Relaxed structures: CsFeSe2

In CsFeSe2, the spins of the Fe atoms were started parallel, alternating in sign from one plane of Fe to the next, or absent. Indices refer to the conventional cell of the ordered crystal (Immm). The atoms, the lattice and the sizes of the moments relaxed in each state.

CsFeSe2 (Immm), spins alternating (001) planes, relaxed in PBE (VASP):
{"group": "Immm", "cell": {"a": 5.571, "b": 7.384, "c": 12.894}, "sites": [["Cs", "4j", 0, 0.5, 0.1721], ["Fe", "4e", 0.2488, 0.5, 0.5], ["Se", "4h", 0, 0.2449, 0.5], ["Se", "4i", 0, 0, 0.1456]]}

CsFeSe2 (Immm), spins alternating (100) planes, relaxed in PBE (VASP):
{"group": "Immm", "cell": {"a": 5.547, "b": 7.463, "c": 12.942}, "sites": [["Cs", "4j", 0, 0.5, 0.17], ["Fe", "4e", 0.2488, 0.5, 0.5], ["Se", "4h", 0, 0.2461, 0.5], ["Se", "4i", 0, 0, 0.147]]}

CsFeSe2 (Immm), no spin, relaxed in PBE (VASP):
{"group": "Immm", "cell": {"a": 5.393, "b": 7.267, "c": 12.764}, "sites": [["Cs", "4j", 0, 0.5, 0.17], ["Fe", "4e", 0.2488, 0.5, 0.5], ["Se", "4h", 0, 0.2488, 0.5], ["Se", "4i", 0, 0, 0.1435]]}
